Orthorhombic AuGaH4 from first principles

AuGaH4 was built from AuGaF4 (Cmmm; itself made from MgF2 by substitution) by replacing F by H.

We optimised the atoms and lattice with plane-wave PBE+D3(BJ) in VASP, keeping the symmetry.

Computing times, on virtual CPUs of a shared server
Method | k-points | One run
PBE+D3(BJ) (VASP) | 6×6×12 | 64 s on 1 CPU
r2SCAN+rVV10 (VASP) | 6×6×12 | 3.4 min on 1 CPU
One run is the wall time to compute the 6-atom cell from scratch, at fixed geometry with those k-points, plus any analysis of its bands, orbitals and charges, which differs between methods.

The cell's proportions changed by 76% as it relaxed. A machine-learned potential finds that this structure, once disturbed, distorts and gains at least 69 meV per atom. Relaxed with PBE+D3(BJ) (GPAW) in place of PBE+D3(BJ) (VASP), this cell has proportions that differ by 11%, so its geometry is uncertain. The density of states is a broadened average over interpolated bands, and can be 20% or more from the value at the Fermi level itself.

Orthorhombic, Cmmm (No. 65), with a = 5.509 Å, b = 6.972 Å, c = 3.429 Å
H 4g (0.301, 0, 0), 4j (0, 0.276, 1/2)
Ga 2c (0, 1/2, 1/2)
Au 2a (0, 0, 0)

In PBE+D3(BJ) it is unstable against its elements.

Formation energy (eV/atom): PBE+D3(BJ) gives 0.283
Volume per atom (Å³): PBE+D3(BJ) gives 10.98
Density of states at E_F (states/eV per atom): PBE+D3(BJ) gives 0.03

It has no band gap in PBE+D3(BJ). In GPAW, PBE+D3(BJ) gives a volume per atom of 10.60 Å³. Local-orbital LDA in the program SIESTA has no result, as it relaxes the crystal to another structure.